Relaxed structures: Sc4Pt2AuAg

One point defect at a time was put into Sc4Pt2AuAg: Pt vacancy; Pt-on-Au antisite; H interstitial. The perfect cell has 32 atoms. Its lattice was held, and the atoms relaxed.

A neutral Pt vacancy in Sc4Pt2AuAg (R-3m), 32-atom cell, relaxed in r2SCAN:
{"group": "R3m", "cell": {"a": 9.422, "c": 23.185}, "sites": [["Ag", "3a", 0, 0, 0.9996], ["Ag", "9b", 0.1671, 0.3342, 0.3334], ["Au", "3a", 0, 0, 0.5007], ["Au", "9b", 0.1686, 0.3373, 0.834], ["Pt", "3a", 0, 0, 0.749], ["Pt", "9b", 0.0001, 0.5, 0.7451], ["Pt", "9b", 0.168, 0.336, 0.587], ["Sc", "3a", 0, 0, 0.1258], ["Sc", "3a", 0, 0, 0.3765], ["Sc", "3a", 0, 0, 0.6238], ["Sc", "3a", 0, 0, 0.8746], ["Sc", "9b", 0.0009, 0.5004, 0.1259], ["Sc", "9b", 0.167, 0.334, 0.2072], ["Sc", "9b", 0.1673, 0.3346, 0.7091], ["Sc", "9b", 0.1676, 0.3353, 0.9569]]}

A neutral Pt vacancy in Sc4Pt2AuAg (R-3m), 32-atom cell, relaxed in PBEsol:
{"group": "R3m", "cell": {"a": 9.349, "c": 22.982}, "sites": [["Ag", "3a", 0, 0, 0.9995], ["Ag", "9b", 0.1679, 0.3358, 0.3339], ["Au", "3a", 0, 0, 0.5001], ["Au", "9b", 0.1674, 0.3348, 0.8335], ["Pt", "3a", 0, 0, 0.749], ["Pt", "9b", 0.0005, 0.5002, 0.7459], ["Pt", "9b", 0.1679, 0.3359, 0.5865], ["Sc", "3a", 0, 0, 0.1261], ["Sc", "3a", 0, 0, 0.3756], ["Sc", "3a", 0, 0, 0.6236], ["Sc", "3a", 0, 0, 0.8749], ["Sc", "9b", 0.0002, 0.5001, 0.8742], ["Sc", "9b", 0.0015, 0.5007, 0.1259], ["Sc", "9b", 0.1676, 0.3352, 0.7089], ["Sc", "9b", 0.1683, 0.3365, 0.957]]}

A neutral Pt-on-Au antisite in Sc4Pt2AuAg (R-3m), 32-atom cell, relaxed in r2SCAN:
{"group": "R-3m", "cell": {"a": 9.422, "c": 23.185}, "sites": [["Ag", "3a", 0, 0, 0], ["Ag", "9e", 0, 0.5, 0], ["Au", "9d", 0, 0.5, 0.5], ["Pt", "3b", 0, 0, 0.5], ["Pt", "6c", 0, 0, 0.2538], ["Pt", "18h", 0.0003, 0.5001, 0.7464], ["Sc", "6c", 0, 0, 0.1265], ["Sc", "6c", 0, 0, 0.3774], ["Sc", "18h", 0.0014, 0.5007, 0.3762], ["Sc", "18h", 0.0046, 0.5023, 0.1263]]}

A neutral Pt-on-Au antisite in Sc4Pt2AuAg (R-3m), 32-atom cell, relaxed in PBEsol:
{"group": "R-3m", "cell": {"a": 9.349, "c": 22.982}, "sites": [["Ag", "3b", 0, 0, 0.5], ["Ag", "9d", 0, 0.5, 0.5], ["Au", "9e", 0, 0.5, 0], ["Pt", "3a", 0, 0, 0], ["Pt", "6c", 0, 0, 0.2467], ["Pt", "18h", 0.0002, 0.5001, 0.2469], ["Sc", "6c", 0, 0, 0.1228], ["Sc", "6c", 0, 0, 0.3736], ["Sc", "18h", 0.0013, 0.5007, 0.876], ["Sc", "18h", 0.0045, 0.5023, 0.6262]]}

A neutral H interstitial in Sc4Pt2AuAg (R-3m), 32-atom cell, relaxed in r2SCAN:
33
Lattice="9.4223 0 0 4.7112 -8.16 0 -4.7112 2.72 -7.7285" pbc="T T T"
Ag -2.332 -1.343 -7.702
Ag 2.298 -1.343 -7.702
Ag -0.017 2.654 -7.665
Sc 4.694 -2.72 -6.773
Sc -0.017 -2.726 -6.696
Sc -2.402 1.389 -6.733
Sc 2.368 1.389 -6.733
Pt -0.017 0.157 -6.01
Pt 2.344 -4.041 -5.877
Pt 7.044 -4.041 -5.877
Pt 4.694 -0.025 -5.795
H -0.017 -1.203 -4.947
Sc 4.694 -5.429 -4.795
Sc 9.405 -5.442 -4.803
Sc 2.331 -1.373 -4.783
Sc 7.057 -1.373 -4.783
Au 4.694 -2.679 -3.954
Au 2.346 1.337 -3.863
Au 7.042 1.337 -3.864
Au 9.406 -2.874 -3.646
Sc 2.389 -4.099 -2.896
Sc 7 -4.099 -2.896
Sc -0.017 0.013 -2.875
Sc 4.694 0.011 -2.885
Pt 9.405 -5.402 -1.865
Pt 2.302 -1.338 -1.856
Pt 7.087 -1.338 -1.855
Pt 4.694 -5.475 -1.748
Sc 7.076 -6.788 -0.977
Sc 11.734 -6.788 -0.977
Sc 4.694 -2.701 -1.045
Sc 9.405 -2.712 -0.897
Ag 4.694 -8.105 -0.008

A neutral H interstitial in Sc4Pt2AuAg (R-3m), 32-atom cell, relaxed in PBEsol:
33
Lattice="9.3486 0 0 4.6743 -8.0961 0 -4.6743 2.6987 -7.6605" pbc="T T T"
Ag -2.308 -1.332 -7.633
Ag 2.275 -1.332 -7.634
Ag -0.016 2.631 -7.594
Sc 4.657 -2.698 -6.725
Sc -2.387 1.379 -6.68
Sc 2.353 1.378 -6.679
Sc -0.017 -2.703 -6.632
Pt -0.017 0.163 -5.958
Pt 2.331 -4.014 -5.813
Pt 6.983 -4.014 -5.815
Pt 4.658 -0.033 -5.726
H -0.017 -1.21 -4.884
Sc 4.658 -5.385 -4.752
Sc 9.331 -5.4 -4.767
Sc 2.306 -1.361 -4.743
Sc 7.009 -1.362 -4.743
Au 4.657 -2.649 -3.931
Au 2.331 1.327 -3.83
Au 6.984 1.327 -3.834
Au 9.332 -2.851 -3.611
Sc 2.376 -4.068 -2.867
Sc 6.939 -4.067 -2.868
Sc -0.017 0.013 -2.853
Sc 4.658 0.011 -2.854
Pt 9.331 -5.35 -1.87
Pt 2.282 -1.331 -1.846
Pt 7.033 -1.331 -1.844
Pt 4.658 -5.437 -1.736
Sc 7.024 -6.734 -0.966
Sc 11.639 -6.734 -0.967
Sc 4.657 -2.679 -1.04
Sc 9.332 -2.689 -0.879
Ag 4.657 -8.032 -0.015
